Relaxed structures: SiGe

In SiGe, one Si atom in 15 (site 1 of 3) was replaced by Al or In. All runs used one cell of 30 atoms, in which the atoms and the lattice relaxed.

Al substituting for Si (site 1 of 3) in SiGe (Imm2), 1 in 15, relaxed in PBEsol (GPAW):
30
Lattice="3.9507 7.8972 0 7.8997 -3.9477 0 1.9745 -5.9225 -8.3167" pbc="T T T"
Si 9.845 -7.884 -6.944
Si 5.929 -3.95 -6.947
Si 9.871 -3.945 -6.947
Si 5.954 -0.012 -6.944
Si 9.875 0.001 -6.95
Ge 3.935 -3.932 -5.587
Ge 7.9 -3.948 -5.574
Ge 3.965 -0.016 -5.587
Ge 7.915 0.017 -5.547
Ge 11.836 -0.015 -5.547
Ge 7.906 -5.914 -4.123
Ge 3.95 -1.974 -4.112
Ge 7.894 -1.981 -4.123
Ge 3.942 1.942 -4.119
Ge 7.908 2.007 -4.119
Si 9.868 -2.046 -2.751
Si 9.883 2.048 -2.751
Si 1.973 -2.012 -2.724
Si 5.927 -1.935 -2.724
Si 5.925 1.975 -2.735
Si 1.955 -0.039 -1.422
Si 5.902 0.022 -1.39
Al 9.875 0.001 -1.417
Si 5.949 3.928 -1.39
Si 9.895 3.989 -1.422
Ge 7.9 -3.948 -0.007
Ge 3.919 0.001 -0.024
Ge 7.858 0.006 -0.002
Ge 3.993 3.944 -0.002
Ge 7.932 3.949 -0.024

In substituting for Si (site 1 of 3) in SiGe (Imm2), 1 in 15, relaxed in PBEsol (GPAW):
30
Lattice="3.9587 7.9248 0 7.9246 -3.966 0 1.9829 -5.9454 -8.3432" pbc="T T T"
Ge 9.777 -5.937 -8.292
Ge 6.073 -1.995 -8.292
Si 9.863 -7.924 -6.956
Si 5.948 -3.984 -6.96
Si 9.901 -3.948 -6.96
Si 5.986 -0.008 -6.956
Si 9.904 -0.004 -6.978
Ge 7.925 -3.966 -5.59
Ge 3.94 -3.936 -5.611
Ge 3.985 -0.03 -5.611
Ge 7.95 0.022 -5.558
Ge 11.858 -0.029 -5.558
Ge 7.947 -5.94 -4.146
Ge 3.962 -1.983 -4.121
Ge 7.903 -1.992 -4.146
Ge 3.959 1.932 -4.144
Ge 7.925 2.027 -4.144
Si 9.893 -2.141 -2.806
Si 9.915 2.133 -2.806
Si 1.981 -2.039 -2.729
Si 5.944 -1.927 -2.729
Si 5.942 1.979 -2.747
Si 1.95 -0.07 -1.426
Si 5.893 0.031 -1.398
In 9.904 -0.004 -1.428
Si 5.99 3.928 -1.398
Si 9.933 4.029 -1.426
Ge 7.925 -3.966 -0.005
Ge 3.913 -0.002 -0.029
Ge 7.97 3.961 -0.029
